Crystal record: LaYPS (R3m)

The starting structure is a calculated one from the Alexandria database (agm005198030).

Method
The geometry is from r2SCAN (our DFT code, 500 eV cutoff) under symmetry constraints. Single-point runs followed with the hybrid HSE06 (our DFT code) and the hybrid HSEsol+SOC (our DFT code). Values from PBEsol (our DFT code) follow a separate relaxation.

Computing times, on virtual CPUs of a shared AMD EPYC server
Method | k-points | One run
r2SCAN (our DFT code) | 11×11×11 | 68 s on 1 CPU
r2SCAN (VASP) | 11×11×11 | not given
PBEsol (our DFT code) | 11×11×11 | 46 s on 1 CPU
MS-B86bl (VASP) | 11×11×11 | not given
r2SCAN+D3(BJ)+SOC (our DFT code) | 11×11×11 | 2.2 min on 1 CPU
HSE06 (our DFT code) | 10×10×10 | 68 s on 8 CPUs
HSEsol+SOC (our DFT code) | 10×10×10 | 4.3 min on 16 CPUs
One run is the wall time to compute the 4-atom cell from scratch, at fixed geometry with those k-points, plus any analysis of its bands, orbitals and charges, which differs between methods.

The formation energy's elemental references include orthorhombic P and the S8 molecule. The Fermi velocity is from interpolated bands, which at times puts it 10 to 20% too low. HSE06 tends to make a metal's bands too wide and its moments too large, so a GGA is often nearer to measurement. HSEsol+SOC tends to make a metal's bands too wide and its moments too large, so a GGA is often nearer to measurement. HSEsol is HSE06's screened hybrid on PBEsol in place of PBE. The density of states is a broadened average over interpolated bands, and can be 20% or more from the value at the Fermi level itself.

Properties
Property | Method and value
Formation energy (eV/atom) | r2SCAN gives −2.178, PBEsol gives −1.967
Volume per atom (Å³) | r2SCAN gives 24.32, PBEsol gives 23.34
Bulk modulus (GPa) | PBEsol gives 89
Density of states at E_F (states/eV per atom) | r2SCAN gives 0.33, HSE06 gives 0.29, PBEsol gives 0.33, HSEsol+SOC gives 0.29
Shear modulus (GPa) | PBEsol gives 53
Debye temperature from elasticity (K) | PBEsol gives 370
Highest phonon at Γ (cm⁻¹) | PBEsol gives 303
Mean Fermi velocity (10⁵ m/s) | r2SCAN gives 7.1, HSE06 gives 8.0, PBEsol gives 7.1, HSEsol+SOC gives 8.1

It has no band gap in r2SCAN, and the states at the Fermi level are mainly La d and Y d. It has none in HSE06 or HSEsol+SOC either.

Stability
At 0 K, PBEsol finds no imaginary vibration at the zone centre.

Structure
Trigonal, R3m (No. 160, hexagonal axes), with a = 4.087 Å, c = 20.174 Å
P 3a (0, 0, 0.2471)
S 3a (0, 0, 0.7583)
Y 3a (0, 0, 0.5049)
La 3a (0, 0, 0)